Relaxed structures: Bi4Si3O12

In Bi4Si3O12, one O atom in 24 was replaced by H, S or Se. All runs used one cell of 38 atoms, in which the atoms and the lattice relaxed.

Bi4Si3O12 (I-43d), relaxed in vdW-DF3-opt1 (Quantum ESPRESSO):
{"group": "I-43d", "cell": {"a": 10.27}, "sites": [["Bi", "16c", 0.0806, 0.4194, 0.5806], ["O", "48e", 0.0385, 0.3802, 0.1888], ["Si", "12b", 0, 0.25, 0.875]]}

Bi4Si3O12 (I-43d), relaxed in r2SCAN+D4 (our DFT code):
{"group": "I-43d", "cell": {"a": 10.262}, "sites": [["Bi", "16c", 0.0825, 0.4175, 0.5825], ["O", "48e", 0.0376, 0.3817, 0.1903], ["Si", "12b", 0, 0.25, 0.875]]}

H substituting for O in Bi4Si3O12 (I-43d), 1 in 24, spin-polarized, relaxed in HSE06 (our DFT code):
38
Lattice="-5.2185 5.1739 5.2158 5.1581 -5.2682 5.2504 5.2128 5.2624 -5.3108" pbc="T T T"
Si 3.9 5.241 -2.716
O 4.78 3.997 -2.124
Bi 6.854 3.539 -1.788
O 2.971 5.781 -1.484
O 1.395 8.239 -0.679
O 1.139 1.792 -0.316
O 6.373 3.297 0.295
O 3.996 1.982 0.356
Bi 6.052 -0.868 0.84
Si 5.199 2.654 1.227
O 8.199 -0.557 1.255
O 2.019 -0.417 1.262
O 2.137 5.89 1.251
Bi 1.681 1.655 1.763
O 0.375 4.005 1.861
O -0.389 1.228 2.097
O 5.874 1.494 2.146
O 4.57 3.853 2.124
Si 1.277 5.216 2.475
O 0.368 6.408 3.134
H 5.815 -1.696 3.297
Bi -1.694 6.846 3.506
O 2.232 4.565 3.61
O 1.956 0.364 3.998
O -2.008 4.776 4.009
Si 5.133 -2.781 4.058
Bi 6.077 0.959 4.224
Bi 4.219 4.28 4.231
O 3.769 2.174 4.567
O 3.903 -2.098 4.862
Si 2.561 1.277 5.216
Si -2.601 3.882 5.24
O 1.355 2.177 5.837
O -1.396 2.96 5.83
Bi -0.954 0.87 6.146
O 3.178 0.359 6.423
Bi 3.444 -1.726 6.926
O -0.706 1.308 8.241

H substituting for O in Bi4Si3O12 (I-43d), 1 in 24, spin-polarized, relaxed in PBEsol (our DFT code):
38
Lattice="-5.1696 5.1411 5.1555 5.1239 -5.2203 5.1893 5.1601 5.2109 -5.2351" pbc="T T T"
Si 3.862 5.194 -2.673
O 4.738 3.925 -2.108
Bi 6.848 3.467 -1.818
O 2.954 5.714 -1.408
O 1.342 8.158 -0.634
O 1.187 1.827 -0.335
O 6.35 3.264 0.297
O 3.936 1.933 0.38
Bi 5.944 -0.802 0.799
O 8.119 -0.55 1.227
Si 5.16 2.623 1.224
O 2.124 5.828 1.235
O 1.992 -0.398 1.269
Bi 1.716 1.719 1.787
O 0.373 3.939 1.859
O -0.397 1.257 2.054
O 5.858 1.46 2.141
O 4.532 3.849 2.102
Si 1.27 5.162 2.479
H 5.769 -1.67 3.115
O 0.383 6.387 3.122
Bi -1.723 6.84 3.422
O 2.204 4.488 3.635
O 1.91 0.382 3.944
O -2.005 4.727 3.919
Si 5.11 -2.731 3.979
Bi 5.982 0.894 4.255
Bi 4.237 4.292 4.252
O 3.777 2.145 4.528
O 3.891 -1.994 4.773
Si 2.537 1.275 5.175
Si -2.581 3.855 5.185
O 1.327 2.177 5.81
O -1.357 2.953 5.789
Bi -0.882 0.821 6.032
O 3.154 0.366 6.401
Bi 3.376 -1.762 6.887
O -0.723 1.268 8.174

H substituting for O in Bi4Si3O12 (I-43d), 1 in 24, spin-polarized, relaxed in r2SCAN (our DFT code):
38
Lattice="-5.1817 5.1491 5.1765 5.1373 -5.2457 5.2292 5.17 5.2341 -5.2738" pbc="T T T"
Si 3.862 5.208 -2.694
O 4.751 3.961 -2.118
Bi 6.845 3.484 -1.809
O 2.937 5.731 -1.452
O 1.351 8.192 -0.66
O 1.14 1.765 -0.307
O 6.347 3.265 0.293
O 3.956 1.965 0.364
Bi 5.959 -0.832 0.829
Si 5.169 2.633 1.229
O 2.124 5.859 1.237
O 8.131 -0.563 1.259
O 2.026 -0.414 1.272
Bi 1.703 1.68 1.787
O 0.374 3.968 1.858
O -0.391 1.232 2.088
O 4.551 3.843 2.122
O 5.845 1.473 2.152
Si 1.269 5.187 2.467
O 0.36 6.388 3.11
H 5.849 -1.695 3.275
Bi -1.72 6.847 3.449
O 2.222 4.546 3.609
Si 5.133 -2.762 4.034
O 1.946 0.358 3.976
O -2.015 4.753 3.953
Bi 4.224 4.293 4.248
Bi 6.002 0.916 4.255
O 3.757 2.168 4.553
O 3.906 -2.056 4.825
Si 2.546 1.27 5.197
Si -2.587 3.86 5.196
O 1.334 2.166 5.813
O -1.373 2.933 5.758
Bi -0.9 0.831 6.067
O 3.166 0.357 6.408
Bi 3.405 -1.754 6.916
O -0.682 1.311 8.176

H substituting for O in Bi4Si3O12 (I-43d), 1 in 24, spin-polarized, relaxed in r2SCAN+D4 (our DFT code):
38
Lattice="-5.1505 5.1236 5.1435 5.1171 -5.2212 5.2081 5.1341 5.205 -5.2418" pbc="T T T"
Si 3.832 5.174 -2.675
O 4.727 3.929 -2.109
Bi 6.823 3.447 -1.811
O 2.909 5.687 -1.432
O 1.322 8.142 -0.649
O 1.136 1.747 -0.3
O 6.32 3.239 0.293
O 3.925 1.951 0.369
Bi 5.901 -0.816 0.826
Si 5.141 2.614 1.23
O 2.112 5.831 1.23
O 8.077 -0.572 1.261
O 2.024 -0.411 1.273
Bi 1.706 1.685 1.793
O 0.371 3.938 1.851
O -0.391 1.229 2.077
O 4.532 3.828 2.12
O 5.815 1.456 2.153
Si 1.262 5.158 2.46
O 0.353 6.358 3.098
H 5.866 -1.684 3.265
Bi -1.727 6.828 3.416
O 2.214 4.519 3.601
O -2.016 4.73 3.913
Si 5.125 -2.74 4.013
O 1.935 0.351 3.956
Bi 4.215 4.283 4.247
Bi 5.954 0.889 4.259
O 3.743 2.159 4.532
O 3.903 -2.02 4.795
Si 2.534 1.263 5.175
Si -2.575 3.838 5.159
O -1.357 2.911 5.704
O 1.321 2.155 5.788
Bi -0.872 0.813 6.018
O 3.156 0.354 6.385
Bi 3.381 -1.76 6.892
O -0.668 1.317 8.123

S substituting for O in Bi4Si3O12 (I-43d), 1 in 24, relaxed in HSE06 (our DFT code):
38
Lattice="-5.241 5.2352 5.2762 5.1213 -5.2727 5.1939 5.299 5.3309 -5.3137" pbc="T T T"
Si 3.952 5.396 -2.674
O 4.792 4.106 -2.114
Bi 6.877 3.618 -1.769
O 3.084 6.049 -1.443
O 1.465 8.48 -0.7
O 0.967 1.54 -0.271
O 3.982 2.096 0.32
O 6.378 3.377 0.314
Bi 4.263 6.241 0.822
O 8.215 -0.349 1.203
Si 5.192 2.716 1.223
O 2.082 -0.431 1.294
O 2.202 5.913 1.313
Bi 1.688 1.62 1.745
Bi -1.693 3.603 1.735
O 0.375 4.104 1.888
O 5.821 1.512 2.115
O 4.557 3.909 2.134
O -0.372 1.284 2.169
Si 1.293 5.291 2.52
S 6.28 -1.506 3.148
O 0.418 6.51 3.176
Bi -1.668 6.941 3.538
O 2.163 4.625 3.74
O 1.984 0.379 3.954
Si 5.003 -2.912 4.055
O -1.893 4.863 4.112
Bi 6.092 1.087 4.214
Bi 4.287 4.351 4.21
O 3.788 2.234 4.542
O 3.825 -2.149 4.863
Si 2.572 1.327 5.15
Si -2.594 3.965 5.287
O 1.36 2.285 5.658
O -1.427 2.99 5.877
Bi 0.946 4.371 5.903
O 3.115 0.416 6.395
O -0.904 1.291 8.283

S substituting for O in Bi4Si3O12 (I-43d), 1 in 24, relaxed in PBEsol (our DFT code):
38
Lattice="-5.1924 5.1962 5.2328 5.0788 -5.2243 5.1472 5.2414 5.2736 -5.2609" pbc="T T T"
Si 3.904 5.351 -2.652
O 4.728 4.029 -2.116
Bi 6.861 3.528 -1.795
O 3.057 6.01 -1.398
Bi 0.909 6.256 -0.891
O 1.426 8.4 -0.681
O 0.986 1.491 -0.28
O 3.886 2.079 0.33
O 6.339 3.322 0.321
Bi 4.295 6.138 0.772
O 8.128 -0.305 1.152
Si 5.128 2.678 1.224
O 2.084 -0.422 1.312
O 2.188 5.86 1.267
Bi 1.731 1.668 1.761
Bi -1.724 3.506 1.776
O 0.372 4.046 1.83
O 5.732 1.439 2.105
O 4.512 3.898 2.126
O -0.369 1.323 2.157
Si 1.282 5.237 2.486
S 6.267 -1.489 3.108
O 0.428 6.483 3.143
Bi -1.698 6.926 3.453
O 2.127 4.553 3.723
O 1.971 0.381 3.904
Si 4.972 -2.881 4.015
O -1.836 4.801 4.048
Bi 4.281 4.368 4.239
O 3.774 2.221 4.558
O 3.776 -2.107 4.807
Si 2.529 1.318 5.132
Si -2.555 3.934 5.247
O 1.285 2.262 5.618
Bi 0.857 4.395 5.819
O -1.37 2.976 5.852
O 3.047 0.414 6.403
O -0.911 1.272 8.21

S substituting for O in Bi4Si3O12 (I-43d), 1 in 24, relaxed in r2SCAN (our DFT code):
38
Lattice="-5.2115 5.2156 5.2487 5.0932 -5.25 5.1647 5.2683 5.307 -5.2832" pbc="T T T"
Si 3.93 5.384 -2.662
O 4.761 4.078 -2.121
Bi 6.87 3.572 -1.789
O 3.069 6.034 -1.423
Bi 0.934 6.312 -0.926
O 1.452 8.449 -0.688
O 0.982 1.52 -0.272
O 3.938 2.09 0.317
O 6.346 3.356 0.311
Bi 4.287 6.185 0.785
O 8.158 -0.313 1.18
Si 5.155 2.701 1.22
O 2.095 -0.418 1.3
O 2.203 5.879 1.29
Bi 1.721 1.653 1.756
Bi -1.715 3.544 1.765
O 0.368 4.079 1.857
O 5.775 1.49 2.112
O 4.527 3.899 2.131
O -0.362 1.301 2.165
Si 1.287 5.264 2.495
S 6.233 -1.489 3.124
O 0.418 6.495 3.143
Bi -1.687 6.937 3.482
O 2.143 4.596 3.724
O 1.98 0.376 3.928
Si 4.98 -2.904 4.035
O -1.861 4.838 4.081
Bi 4.287 4.366 4.226
O 3.772 2.231 4.549
O 3.789 -2.158 4.844
Si 2.547 1.322 5.136
Si -2.567 3.951 5.262
O 1.326 2.28 5.626
O -1.4 2.974 5.849
Bi 0.896 4.392 5.841
O 3.071 0.408 6.388
O -0.897 1.276 8.236

S substituting for O in Bi4Si3O12 (I-43d), 1 in 24, relaxed in r2SCAN+D4 (our DFT code):
38
Lattice="-5.1855 5.1918 5.2228 5.0691 -5.2262 5.1406 5.2402 5.2812 -5.2571" pbc="T T T"
Si 3.908 5.361 -2.651
O 4.735 4.051 -2.12
Bi 6.849 3.541 -1.796
O 3.053 6.012 -1.412
Bi 0.916 6.269 -0.901
O 1.441 8.405 -0.683
O 0.989 1.513 -0.272
O 3.907 2.083 0.316
O 6.32 3.33 0.306
Bi 4.287 6.144 0.77
O 8.11 -0.297 1.166
Si 5.128 2.685 1.217
O 2.088 -0.41 1.298
O 2.199 5.847 1.276
Bi 1.729 1.664 1.757
Bi -1.721 3.508 1.77
O 0.362 4.057 1.835
O 5.737 1.47 2.107
O 4.509 3.885 2.127
O -0.356 1.305 2.155
Si 1.281 5.236 2.478
S 6.208 -1.479 3.102
O 0.417 6.468 3.124
Bi -1.691 6.914 3.451
O 2.131 4.564 3.706
O 1.97 0.371 3.907
Si 4.96 -2.889 4.016
O -1.839 4.811 4.058
Bi 4.275 4.357 4.223
O 3.756 2.224 4.542
O 3.768 -2.145 4.821
Si 2.529 1.315 5.117
Si -2.551 3.931 5.239
O 1.306 2.273 5.597
O -1.389 2.957 5.834
Bi 0.87 4.389 5.801
O 3.041 0.4 6.371
O -0.892 1.267 8.194

Se substituting for O in Bi4Si3O12 (I-43d), 1 in 24, relaxed in HSE06 (our DFT code):
38
Lattice="-5.307 5.2668 5.308 5.1396 -5.2996 5.1733 5.3694 5.3624 -5.341" pbc="T T T"
Si 4.007 5.445 -2.676
O 4.844 4.14 -2.142
Bi 6.941 3.662 -1.783
O 3.126 6.085 -1.443
O 1.501 8.573 -0.721
O 0.814 1.422 -0.223
O 4.041 2.124 0.278
O 6.418 3.446 0.29
Bi 4.259 6.285 0.8
O 8.293 -0.303 1.166
Si 5.237 2.757 1.188
O 2.131 -0.431 1.294
O 2.208 5.916 1.278
Bi 1.665 1.602 1.736
Bi -1.717 3.652 1.765
O 0.349 4.151 1.883
O 5.886 1.561 2.077
O 4.584 3.939 2.104
O -0.373 1.308 2.252
Si 1.309 5.311 2.502
Se 6.381 -1.556 3.195
O 0.472 6.545 3.183
Bi -1.613 6.979 3.531
O 2.174 4.616 3.709
O 1.997 0.399 3.928
Si 4.925 -2.999 4.08
O -1.909 4.911 4.139
Bi 6.134 1.152 4.176
Bi 4.305 4.37 4.176
O 3.82 2.236 4.524
O 3.771 -2.184 4.871
Si 2.589 1.345 5.127
Si -2.621 4.007 5.305
O 1.389 2.32 5.627
O -1.469 3.005 5.88
Bi 0.974 4.396 5.878
O 3.116 0.423 6.37
O -1.06 1.281 8.31

Se substituting for O in Bi4Si3O12 (I-43d), 1 in 24, relaxed in PBEsol (our DFT code):
38
Lattice="-5.2585 5.2319 5.2686 5.0921 -5.2497 5.1196 5.3075 5.2991 -5.2865" pbc="T T T"
Si 3.957 5.401 -2.66
O 4.781 4.063 -2.158
Bi 6.925 3.569 -1.81
O 3.094 6.043 -1.403
Bi 0.927 6.347 -0.905
O 1.461 8.492 -0.691
O 0.832 1.373 -0.23
O 3.919 2.115 0.285
O 6.364 3.381 0.29
Bi 4.293 6.178 0.754
O 8.198 -0.253 1.102
Si 5.156 2.716 1.187
O 2.196 5.848 1.228
O 2.153 -0.417 1.312
Bi 1.713 1.655 1.743
Bi -1.75 3.547 1.815
O 0.337 4.094 1.825
O 5.774 1.48 2.062
O 4.536 3.928 2.098
O -0.369 1.357 2.241
Si 1.297 5.253 2.468
Se 6.356 -1.533 3.147
O 0.49 6.521 3.147
Bi -1.635 6.967 3.439
O 2.13 4.532 3.693
O 1.986 0.405 3.877
Si 4.89 -2.965 4.034
O -1.849 4.852 4.073
Bi 4.291 4.385 4.213
O 3.797 2.229 4.569
O 3.719 -2.143 4.814
Si 2.533 1.336 5.116
Si -2.575 3.982 5.268
O 1.293 2.29 5.591
O -1.4 2.996 5.849
Bi 0.872 4.416 5.79
O 3.025 0.415 6.386
O -1.078 1.272 8.235

Se substituting for O in Bi4Si3O12 (I-43d), 1 in 24, relaxed in r2SCAN (our DFT code):
38
Lattice="-5.2716 5.2498 5.2807 5.106 -5.2774 5.1423 5.3332 5.3394 -5.3084" pbc="T T T"
Si 3.981 5.439 -2.67
O 4.809 4.118 -2.157
Bi 6.926 3.617 -1.805
O 3.111 6.078 -1.427
O 1.487 8.548 -0.701
O 0.846 1.408 -0.227
O 3.982 2.12 0.278
O 6.376 3.419 0.284
Bi 4.287 6.232 0.766
O 8.226 -0.258 1.136
Si 5.191 2.741 1.187
O 2.154 -0.415 1.302
O 2.213 5.878 1.255
Bi 1.705 1.64 1.745
Bi -1.737 3.587 1.797
O 0.341 4.127 1.85
O 5.826 1.537 2.075
O 4.551 3.931 2.103
O -0.362 1.333 2.239
Si 1.301 5.285 2.476
O 0.471 6.535 3.143
Se 6.328 -1.531 3.168
Bi -1.634 6.974 3.474
O 2.149 4.588 3.696
O 1.984 0.396 3.905
Si 4.905 -2.991 4.059
O -1.868 4.885 4.108
Bi 6.064 1.131 4.203
Bi 4.299 4.384 4.196
O 3.794 2.235 4.539
O 3.735 -2.198 4.853
Si 2.554 1.339 5.118
Si -2.587 3.996 5.283
O 1.343 2.314 5.598
Bi 0.918 4.42 5.815
O -1.436 2.99 5.854
O 3.059 0.411 6.368
O -1.047 1.268 8.263

Se substituting for O in Bi4Si3O12 (I-43d), 1 in 24, relaxed in vdW-DF3-opt1 (Quantum ESPRESSO):
38
Lattice="-5.247 5.228 5.2611 5.08 -5.2446 5.1102 5.2944 5.2924 -5.2778" pbc="T T T"
Si 3.951 5.406 -2.667
O 4.769 4.053 -2.186
Bi 6.931 3.548 -1.831
O 3.092 6.046 -1.4
Bi 0.914 6.328 -0.876
O 1.461 8.489 -0.695
O 0.849 1.367 -0.234
O 3.885 2.126 0.282
O 6.347 3.371 0.283
Bi 4.318 6.154 0.742
O 8.168 -0.215 1.081
Si 5.137 2.71 1.184
O 2.2 5.84 1.217
O 2.16 -0.407 1.317
Bi 1.74 1.684 1.748
Bi -1.766 3.512 1.835
O 0.328 4.095 1.787
O 5.739 1.459 2.057
O 4.526 3.925 2.104
O -0.359 1.377 2.24
Si 1.295 5.24 2.454
Se 6.339 -1.524 3.132
O 0.495 6.513 3.145
Bi -1.646 6.968 3.411
O 2.117 4.496 3.677
O 1.991 0.403 3.868
Si 4.883 -2.964 4.028
O -1.809 4.839 4.074
Bi 4.288 4.394 4.233
O 3.793 2.229 4.611
O 3.705 -2.148 4.81
Si 2.513 1.331 5.123
Si -2.561 3.979 5.266
O 1.262 2.287 5.579
Bi 0.832 4.437 5.762
O -1.393 2.989 5.862
O 2.976 0.403 6.404
O -1.082 1.266 8.224

Se substituting for O in Bi4Si3O12 (I-43d), 1 in 24, relaxed in r2SCAN+D4 (our DFT code):
38
Lattice="-5.2374 5.2267 5.2531 5.0762 -5.2541 5.1186 5.2971 5.3143 -5.2805" pbc="T T T"
Si 3.954 5.42 -2.663
O 4.776 4.093 -2.16
Bi 6.895 3.587 -1.81
O 3.092 6.061 -1.417
Bi 0.939 6.368 -0.912
O 1.473 8.509 -0.694
O 0.873 1.408 -0.232
O 3.939 2.111 0.28
O 6.336 3.396 0.279
Bi 4.288 6.19 0.753
O 8.165 -0.24 1.12
Si 5.153 2.724 1.185
O 2.209 5.848 1.243
O 2.15 -0.406 1.304
Bi 1.718 1.653 1.746
Bi -1.74 3.547 1.801
O 0.335 4.105 1.825
O 5.78 1.517 2.072
O 4.52 3.914 2.101
O -0.355 1.338 2.22
Si 1.293 5.258 2.458
Se 6.292 -1.512 3.144
O 0.466 6.51 3.122
Bi -1.641 6.948 3.443
O 2.131 4.557 3.679
O 1.972 0.391 3.887
Si 4.887 -2.976 4.04
O -1.837 4.856 4.086
Bi 4.28 4.375 4.196
O 3.77 2.23 4.538
O 3.713 -2.195 4.834
Si 2.528 1.331 5.103
Si -2.564 3.977 5.261
O 1.314 2.305 5.573
O -1.417 2.973 5.837
Bi 0.885 4.419 5.773
O 3.022 0.402 6.355
O -1.029 1.257 8.22
